Crystal record: La2CdCu (P4/mmm)

This crystal was derived from La2AgCu (P4/mmm) by replacing Ag by Cd.

How was it computed?
The geometry is from r2SCAN (our DFT code, 500 eV cutoff) under symmetry constraints. Values from the hybrid HSE06 (our DFT code) follow a separate relaxation.

Computing times, on virtual CPUs of a shared AMD EPYC server
Method | k-points | One run
r2SCAN (our DFT code) | 11×11×6 | 41 s on 1 CPU
r2SCAN+SOC (our DFT code) | 11×11×6 | 1.9 min on 2 CPUs
HSE06 (our DFT code) | 9×9×5 | 40 s on 4 CPUs
One run is the wall time to compute the 4-atom cell from scratch, at fixed geometry with those k-points, plus any analysis of its bands, orbitals and charges, which differs between methods.

The plasma energy is the unscreened one, from the bands' slopes on the Fermi surface, which was sampled on a fine grid of its own, and not on the k-mesh. It is not the plasmon's energy, which is shifted by transitions between bands. Among metals that have been measured, Drude fits to optical data mostly come within 10% of such values for simple and noble metals. They are up to about 40% lower for transition metals and their compounds, and lower still for strongly correlated ones. The mean over directions is a root mean square. The product ρλ of resistivity and mean free path follows from the Fermi surface alone, which was sampled on a fine grid of its own, and not on the k-mesh. It assumes one mean free path λ for all electrons, and gives neither ρ nor λ by itself. The smaller it is, the less resistivity a thin film's or wire's surfaces add. As a guide to real films it is rough: among metals that have been measured, fits to resistivity against thickness match it for some, and are larger for most, at times tenfold. The mean over directions is a harmonic one. HSE06 tends to make a metal's bands too wide and its moments too large, so a GGA is often nearer to measurement.

Where are the atoms?
The crystal is tetragonal (P4/mmm). Its primitive cell in extended XYZ format, in Å:
4
Lattice="3.769 0 0 0 3.769 0 0 0 7.6221" pbc="T T T"
Cu 1.885 1.885 0
Cd 1.885 1.885 3.811
La 0 0 1.686
La 0 0 5.936

What does the calculation predict?
Property | Method and value
Formation energy (eV/atom) | r2SCAN gives −0.241, HSE06 gives −0.254
Volume per atom (Å³) | r2SCAN gives 27.07, HSE06 gives 27.64
Drude plasma energy (mean over directions), in eV | r2SCAN gives 4.05
Resistivity times mean free path, ρλ (mean over directions), in 10⁻¹⁶ Ω m² | r2SCAN gives 14.7

It has no band gap in r2SCAN, and the states at the Fermi level are mainly La d. It has none in HSE06 either. LDA in the program GPAW has no result, as it didn't converge within the allowed steps.

What is known of its stability?
At 0 K, r2SCAN finds no imaginary vibration at the zone centre, though PBEsol in our DFT code finds an imaginary vibration in a supercell of 128 atoms, which may only come from too few k-points.